Ge4S2SeTe (Pmm2)

Ge4S2SeTe was modelled from Pb4S2SeTe (Pmm2; itself made from PbS by substitution) by replacing Pb by Ge.

Method
rev-vdW-DF2: plane-wave DFT (VASP), gave the structure

Computing times, on virtual CPUs of a shared server
Method | k-points | One run
rev-vdW-DF2 (VASP) | 7×7×3 | 2.4 min on 2 CPUs
One run is the wall time to compute the 8-atom cell from scratch, at fixed geometry with those k-points, plus any analysis of its bands, orbitals and charges, which differs between methods.

A machine-learned potential finds that this structure, once disturbed, distorts and gains at least 41 meV per atom. Spin-orbit coupling is left out of the properties listed below, though the crystal holds Te. The formation energy's elemental references include the S8 molecule.

Structure
The crystal is orthorhombic (Pmm2). Its primitive cell in extended XYZ format, in Å:
8
Lattice="4.0106 0 0 0 4.044 0 0 0 11.3393" pbc="T T T"
S 0 0 7.145
S 0 2.022 4.108
Se 2.005 0 1.685
Te 2.005 2.022 9.87
Ge 2.005 0 4.204
Ge 2.005 2.022 7.11
Ge 0 0 9.505
Ge 0 2.022 1.731

Properties
Property | rev-vdW-DF2
Band gap (eV) | 0.32
Formation energy (eV/atom) | −0.205
Volume per atom (Å³) | 22.99
Harmonic-mean hole mass (m_e) | 0.12

In rev-vdW-DF2 the gap is indirect; the valence edge is mainly Ge s, Te p and S p; the conduction edge is mainly Ge p.